Relaxed structures: AgSbPCl

Hydrostatic pressure was applied to AgSbPCl. The atoms and the lattice relaxed at each pressure.

AgSbPCl (started in Amm2), at 1.5 GPa, relaxed in PBE+D3(BJ) (VASP):
{"group": "Pm", "cell": {"a": 3.774, "b": 3.952, "c": 11.296, "beta": 99.61}, "sites": [["Ag", "1a", 0.7031, 0, 0.9038], ["Ag", "1a", 0.9275, 0, 0.3555], ["Cl", "1a", 0.5847, 0, 0.6707], ["Cl", "1b", 0.1933, 0.5, 0.885], ["P", "1a", 0.8137, 0, 0.1273], ["P", "1b", 0.4388, 0.5, 0.3788], ["Sb", "1b", 0.0206, 0.5, 0.543], ["Sb", "1b", 0.3182, 0.5, 0.1359]]}

AgSbPCl (started in Amm2), at 3 GPa, relaxed in PBE+D3(BJ) (VASP):
{"group": "Pm", "cell": {"a": 3.749, "b": 3.93, "c": 11.183, "beta": 99.64}, "sites": [["Ag", "1a", 0.7025, 0, 0.9044], ["Ag", "1a", 0.9283, 0, 0.3569], ["Cl", "1a", 0.5849, 0, 0.6705], ["Cl", "1b", 0.1905, 0.5, 0.8806], ["P", "1a", 0.8139, 0, 0.1275], ["P", "1b", 0.4395, 0.5, 0.3792], ["Sb", "1b", 0.0225, 0.5, 0.5455], ["Sb", "1b", 0.3178, 0.5, 0.1354]]}

AgSbPCl (started in Amm2), at 4.5 GPa, relaxed in PBE+D3(BJ) (VASP):
{"group": "Pm", "cell": {"a": 3.726, "b": 3.91, "c": 11.086, "beta": 99.67}, "sites": [["Ag", "1a", 0.7028, 0, 0.9049], ["Ag", "1a", 0.9289, 0, 0.3581], ["Cl", "1a", 0.5849, 0, 0.6704], ["Cl", "1b", 0.1886, 0.5, 0.8768], ["P", "1a", 0.8139, 0, 0.1277], ["P", "1b", 0.4397, 0.5, 0.3796], ["Sb", "1b", 0.0236, 0.5, 0.5477], ["Sb", "1b", 0.3177, 0.5, 0.1349]]}
